Crystal record: Sn3Ge2Si3 (P3m1)

The starting structure is that of Si (P6_3/mmc), with 3/8 of the Si replaced by Sn and 1/4 of the Si replaced by Ge in one ordered arrangement.

Method
We optimised the atoms and lattice with plane-wave r2SCAN in VASP, keeping the symmetry. For comparison we relaxed it with the machine-learned potential MACE-MPA-0.

Computing times, on virtual CPUs of a shared Intel Xeon server
Method | k-points | One run
r2SCAN (VASP) | 10×10×3 | not given
r2SCAN (GPAW) | 10×10×3 | 7.2 min on 8 CPUs
MGGAC (VASP) | 10×10×3 | not given
r2SCAN+rVV10 (VASP) | 10×10×3 | not given
HSE06 (VASP) | 10×10×4 | not given
MACE-MPA-0 | n/a | under 1 s on 1 CPU
One run is the wall time to compute the 8-atom cell from scratch, at fixed geometry with those k-points, plus any analysis of its bands, orbitals and charges, which differs between methods. HSE06 (VASP) takes its exact exchange from every second k-point along each axis.

The density of states is a broadened average over interpolated bands, and can be 20% or more from the value at the Fermi level itself. The k-mesh alone can make changes of about 3% in the density of states, so its trend here is hardly resolved.

Structure
The crystal is trigonal (P3m1). Its primitive cell in extended XYZ format, in Å:
8
Lattice="4.1457 0 0 -2.0729 3.5903 0 0 0 13.9385" pbc="T T T"
Si 2.073 1.197 3.266
Si 0 0 6.42
Si 0 0 10.726
Ge 0 0 3.993
Ge 2.073 1.197 10.012
Sn 2.073 1.197 0.678
Sn 2.073 1.197 7.341
Sn 0 0 13.317

Properties
Method | Formation energy (eV/atom) | Volume per atom (Å³) | Bulk modulus (GPa) | Density of states at E_F (states/eV per atom)
r2SCAN | 0.185 | 25.93 | n/a | 0.15
MACE-MPA-0 | 0.128 | 26.33 | 58 | n/a

It has no band gap in r2SCAN. It has none in HSE06 either.

Stability
At 0 K, MACE-MPA-0 finds no imaginary vibration in a supercell of 32 atoms. In r2SCAN it is unstable against its elements.